Relaxed structures: Ba3CaTe4

One point defect at a time was put into Ba3CaTe4: Ca-on-Ba antisite (site 2 of 2); Ca interstitial; O interstitial. The perfect cell has 32 atoms. Its lattice was held, and the atoms relaxed.

A neutral Ca-on-Ba antisite (site 2 of 2) in Ba3CaTe4 (Cmmm), 32-atom cell, relaxed in r2SCAN:
{"group": "C2/m", "cell": {"a": 19.541, "b": 9.764, "c": 16.914, "beta": 125.28}, "sites": [["Ba", "2a", 0, 0, 0], ["Ba", "2b", 0, 0.5, 0], ["Ba", "2c", 0, 0, 0.5], ["Ba", "4i", 0.2471, 0, 0.5001], ["Ba", "4i", 0.248, 0.5, 0.9957], ["Ba", "8j", 0, 0.2513, 0.7485], ["Ca", "2d", 0, 0.5, 0.5], ["Ca", "8j", 0.2481, 0.2515, 0.748], ["Te", "4i", 0.1274, 0.5, 0.7389], ["Te", "4i", 0.1328, 0, 0.2506], ["Te", "4i", 0.1338, 0, 0.7515], ["Te", "4i", 0.1344, 0.5, 0.2507], ["Te", "8j", 0.1246, 0.2615, 0.5081], ["Te", "8j", 0.1297, 0.25, 0.0089]]}

A neutral Ca-on-Ba antisite (site 2 of 2) in Ba3CaTe4 (Cmmm), 32-atom cell, relaxed in PBEsol:
{"group": "C2/m", "cell": {"a": 19.206, "b": 9.611, "c": 16.633, "beta": 125.26}, "sites": [["Ba", "2a", 0, 0, 0], ["Ba", "2b", 0, 0.5, 0], ["Ba", "2c", 0, 0, 0.5], ["Ba", "4i", 0.2467, 0, 0.5001], ["Ba", "4i", 0.2478, 0.5, 0.9953], ["Ba", "8j", 0, 0.2513, 0.7486], ["Ca", "2d", 0, 0.5, 0.5], ["Ca", "8j", 0.2484, 0.2513, 0.7482], ["Te", "4i", 0.1275, 0.5, 0.7388], ["Te", "4i", 0.1328, 0, 0.2506], ["Te", "4i", 0.1339, 0, 0.7518], ["Te", "4i", 0.1342, 0.5, 0.2505], ["Te", "8j", 0.1247, 0.2619, 0.5081], ["Te", "8j", 0.1297, 0.2501, 0.0089]]}

A neutral Ca interstitial in Ba3CaTe4 (Cmmm), 32-atom cell, relaxed in r2SCAN:
33
Lattice="0 0 9.7636 9.7703 0 4.8818 0 13.8067 -4.8818" pbc="T T T"
Ba 2.364 10.479 -2.445
Te 0.006 3.645 0
Ba 4.471 7.239 0
Te 4.795 10.606 0
Te 2.546 0.094 2.431
Ba 2.383 3.524 2.431
Ba 7.243 10.37 2.439
Ba 2.364 10.479 2.445
Te 7.09 13.762 2.442
Te 7.41 6.904 2.459
Te 2.178 6.994 2.459
Ba 7.257 3.253 2.688
Ca 4.777 0.027 4.882
Ba 9.739 0.038 4.882
Te 4.733 3.366 4.882
Ba 4.782 6.945 4.882
Ca 9.726 6.963 4.882
Ca 0.242 7.273 4.882
Te 9.687 10.229 4.882
Te 4.809 10.482 4.882
Ca 4.824 13.766 4.882
Ba 9.701 13.787 4.882
Ba 7.257 3.253 7.075
Te 2.546 0.094 7.333
Ba 2.383 3.524 7.332
Te 7.41 6.904 7.304
Te 2.178 6.994 7.304
Ba 7.243 10.37 7.324
Te 7.09 13.762 7.321
Te 4.892 3.451 9.764
Te 9.671 3.59 9.764
Ca 7.259 5.285 9.764
Te 9.696 10.356 9.764

A neutral Ca interstitial in Ba3CaTe4 (Cmmm), 32-atom cell, relaxed in PBEsol:
33
Lattice="0 0 9.6115 9.603 0 4.8057 0 13.5805 -4.8057" pbc="T T T"
Ba 2.323 10.309 -2.408
Te 0.008 3.588 0
Ba 4.405 7.121 0
Te 4.714 10.438 0
Te 2.501 0.096 2.395
Ba 2.344 3.47 2.394
Te 7.289 6.793 2.435
Te 2.144 6.882 2.418
Ba 7.12 10.195 2.401
Ba 2.323 10.309 2.408
Te 6.969 13.531 2.403
Ba 7.135 3.203 2.637
Ca 4.699 0.036 4.806
Ba 9.571 0.041 4.806
Te 4.654 3.316 4.806
Ba 4.697 6.833 4.806
Ca 9.563 6.85 4.806
Ca 0.216 7.136 4.806
Te 9.522 10.065 4.806
Te 4.727 10.309 4.806
Ca 4.739 13.547 4.806
Ba 9.536 13.562 4.806
Ba 7.135 3.203 6.974
Te 2.501 0.096 7.216
Ba 2.344 3.47 7.218
Te 7.289 6.793 7.176
Te 2.144 6.882 7.193
Ba 7.12 10.195 7.211
Te 6.969 13.531 7.208
Te 4.792 3.362 9.611
Te 9.518 3.532 9.611
Ca 7.117 5.192 9.611
Te 9.528 10.193 9.611

A neutral O interstitial in Ba3CaTe4 (Cmmm), 32-atom cell, relaxed in r2SCAN:
33
Lattice="0 0 9.7636 9.7703 0 4.8818 0 13.8067 -4.8818" pbc="T T T"
Ba 2.506 10.523 -2.448
O 2.209 6.247 -1.08
Ba 4.636 6.868 -0.101
Ba 0.023 0.016 0.022
Ca 0.272 6.776 0.004
Te 0.091 10.174 -0.014
Te 4.914 10.461 0.001
Te 7.611 6.875 2.361
Ba 7.39 10.331 2.428
Te 2.636 0.077 2.478
Ba 7.336 3.43 2.493
Ba 2.453 3.494 2.531
Ba 2.496 10.422 2.46
Te 7.199 13.785 2.48
Te 2.333 6.954 2.633
Ba 5.174 6.888 4.745
Ba 0.035 0.012 4.931
Ca 4.91 0.036 4.939
Te 0.005 3.562 4.946
Te 0.047 10.259 4.877
Te 4.946 10.476 4.88
Te 4.894 3.35 4.959
Te 9.742 3.511 4.982
Te 2.367 7.071 6.844
Te 7.452 6.882 7.331
Ba 7.38 10.337 7.321
Te 2.628 0.101 7.361
Ba 7.318 3.429 7.401
Te 7.189 13.791 7.351
Ba 2.421 3.687 7.457
Ca 9.616 6.88 9.637
Ca 4.915 0.026 9.776
Te 4.89 3.324 9.838

A neutral O interstitial in Ba3CaTe4 (Cmmm), 32-atom cell, relaxed in PBEsol:
33
Lattice="0 0 9.6115 9.603 0 4.8057 0 13.5805 -4.8057" pbc="T T T"
Ba 2.468 10.347 -2.406
O 2.183 6.136 -1.062
Ba 4.558 6.758 -0.109
Ba 0.025 0.012 0.026
Ca 0.255 6.673 -0.006
Te 0.09 10.005 -0.011
Te 4.837 10.291 0.003
Te 7.488 6.76 2.318
Te 2.591 0.08 2.441
Ba 7.267 10.159 2.392
Ba 2.459 10.263 2.424
Te 7.076 13.554 2.444
Ba 2.406 3.444 2.494
Ba 7.206 3.37 2.46
Te 2.296 6.853 2.609
Ba 5.093 6.775 4.662
Te 0.052 10.081 4.805
Te 4.866 10.301 4.807
Ba 0.034 0.013 4.857
Ca 4.826 0.035 4.864
Te 4.803 3.295 4.887
Te 9.569 3.449 4.91
Te 0 3.5 4.871
Te 2.323 6.957 6.691
Te 2.582 0.112 7.25
Te 7.317 6.766 7.207
Ba 7.259 10.165 7.209
Te 7.066 13.56 7.241
Ba 7.186 3.368 7.29
Ba 2.376 3.642 7.343
Ca 9.444 6.763 9.477
Ca 4.83 0.022 9.63
Te 4.803 3.265 9.691
